Relaxed structures: Sc2WBiO8

One point defect at a time was put into Sc2WBiO8: Sc vacancy; Bi-on-Sc antisite. The perfect cell has 24 atoms. Its lattice was held, and the atoms relaxed.

Sc2WBiO8 (Cmmm), relaxed in r2SCAN+SOC:
{"group": "Cmmm", "cell": {"a": 6.707, "b": 6.868, "c": 6.521}, "sites": [["Bi", "2a", 0, 0, 0], ["O", "4g", 0.1822, 0.5, 0], ["O", "4h", 0.2131, 0.5, 0.5], ["O", "8n", 0, 0.1913, 0.2837], ["Sc", "4l", 0, 0.5, 0.2576], ["W", "2d", 0, 0, 0.5]]}

A neutral Sc vacancy in Sc2WBiO8 (Cmmm), 24-atom cell, relaxed in r2SCAN:
23
Lattice="6.7116 0 0 0 -6.868 0 -3.3558 3.434 -6.5186" pbc="T T T"
O -2.06 0 -6.481
O 2.06 0 -6.481
O 0 -1.269 -4.756
Sc 3.356 0 -4.81
O 0 1.269 -4.756
O 3.356 -2.112 -4.689
O 3.356 2.112 -4.689
W 3.356 -3.434 -3.396
W 0 0 -3.442
O 1.942 0 -3.238
O 4.77 0 -3.238
O 1.574 -3.434 -3.001
O 5.138 -3.434 -3.001
O 0 -5.542 -1.884
O 0 -1.326 -1.884
O 3.356 -4.779 -1.708
Sc 0 -3.434 -1.75
O 3.356 -2.089 -1.708
Sc 3.356 0 -1.578
Bi 0 0 -0.206
Bi 3.356 -3.434 -0.071
O 1.947 0 -0.05
O 4.765 0 -0.05

A neutral Sc vacancy in Sc2WBiO8 (Cmmm), 24-atom cell, relaxed in PBEsol:
23
Lattice="6.6917 0 0 0 -6.8533 0 -3.3458 3.4266 -6.5042" pbc="T T T"
O -2.07 0 -6.467
O 2.07 0 -6.467
Sc 3.346 0 -4.796
O 3.346 -2.106 -4.686
O 0 -1.273 -4.746
O 0 1.273 -4.746
O 3.346 2.106 -4.686
W 3.346 -3.427 -3.378
W 0 0 -3.421
O 1.945 0 -3.232
O 4.747 0 -3.232
O 1.561 -3.427 -2.986
O 5.131 -3.427 -2.986
O 0 -5.526 -1.887
O 0 -1.327 -1.887
O 3.346 -4.772 -1.72
Sc 0 -3.427 -1.734
O 3.346 -2.081 -1.72
Sc 3.346 0 -1.585
Bi 0 0 -0.19
Bi 3.346 -3.427 -0.061
O 1.957 0 -0.054
O 4.734 0 -0.054

A neutral Sc vacancy in Sc2WBiO8 (Cmmm), 24-atom cell, relaxed in r2SCAN+SOC:
23
Lattice="6.7071 0 0 0 -6.8679 0 -3.3535 3.434 -6.5211" pbc="T T T"
O -2.058 0 -6.482
O 2.058 0 -6.482
O 0 -1.271 -4.757
Sc 3.354 0 -4.81
O 0 1.271 -4.757
O 3.354 -2.109 -4.683
O 3.354 2.109 -4.683
W 3.354 -3.434 -3.401
W 0 0 -3.45
O 1.94 0 -3.238
O 4.767 0 -3.238
O 1.573 -3.434 -3.002
O 5.134 -3.434 -3.002
O 0 -5.541 -1.888
O 0 -1.327 -1.888
Sc 0 -3.434 -1.751
O 3.354 -4.78 -1.707
O 3.354 -2.088 -1.707
Sc 3.354 0 -1.578
Bi 0 0 -0.218
Bi 3.354 -3.434 -0.076
O 1.942 0 -0.048
O 4.765 0 -0.048

A neutral Bi-on-Sc antisite in Sc2WBiO8 (Cmmm), 24-atom cell, relaxed in r2SCAN:
24
Lattice="6.7116 0 0 0 -6.868 0 -3.3558 3.434 -6.5186" pbc="T T T"
Bi -0.015 -0.511 -6.501
O -2.112 0.071 -6.46
O 2.083 0.07 -6.46
Sc 3.341 0.124 -4.907
Bi -0.011 -3.629 -4.806
O 3.338 2.26 -4.846
O 3.342 -2.078 -4.73
O -0.016 1 -4.74
O -0.015 -1.47 -4.403
W 3.342 -3.333 -3.19
W -0.015 -0.039 -3.22
O 1.906 -0.037 -3.239
O 4.776 -0.036 -3.238
O -1.474 -3.374 -3.108
O 1.447 -3.37 -3.104
O 3.341 -4.858 -2.154
O -0.013 -5.509 -1.822
O 3.344 -2.162 -1.753
Sc 3.341 -0.069 -1.773
O -0.016 -1.25 -1.628
Sc -0.015 -3.353 -1.5
O 2.028 -6.558 -0.139
O 4.656 -6.554 -0.142
Bi 6.698 -6.726 -0.006

A neutral Bi-on-Sc antisite in Sc2WBiO8 (Cmmm), 24-atom cell, relaxed in r2SCAN+SOC:
24
Lattice="6.7071 0 0 0 -6.8679 0 -3.3535 3.434 -6.5211" pbc="T T T"
Bi -0.014 -0.514 -6.498
O -2.11 0.075 -6.462
O 2.081 0.077 -6.462
Sc 3.339 0.122 -4.905
Bi -0.013 -3.624 -4.805
O 3.339 2.257 -4.845
O 3.339 -2.081 -4.732
O -0.015 0.997 -4.739
O -0.014 -1.471 -4.403
W 3.34 -3.332 -3.191
W -0.015 -0.035 -3.217
O 1.906 -0.038 -3.24
O 4.772 -0.038 -3.24
O -1.472 -3.371 -3.107
O 1.443 -3.372 -3.106
O 3.34 -4.858 -2.161
O -0.014 -5.51 -1.826
O 3.339 -2.159 -1.76
Sc 3.339 -0.067 -1.773
O -0.013 -1.252 -1.63
Sc -0.015 -3.354 -1.502
O 2.023 -6.554 -0.144
O 4.656 -6.555 -0.145
Bi 6.693 -6.734 -0.002
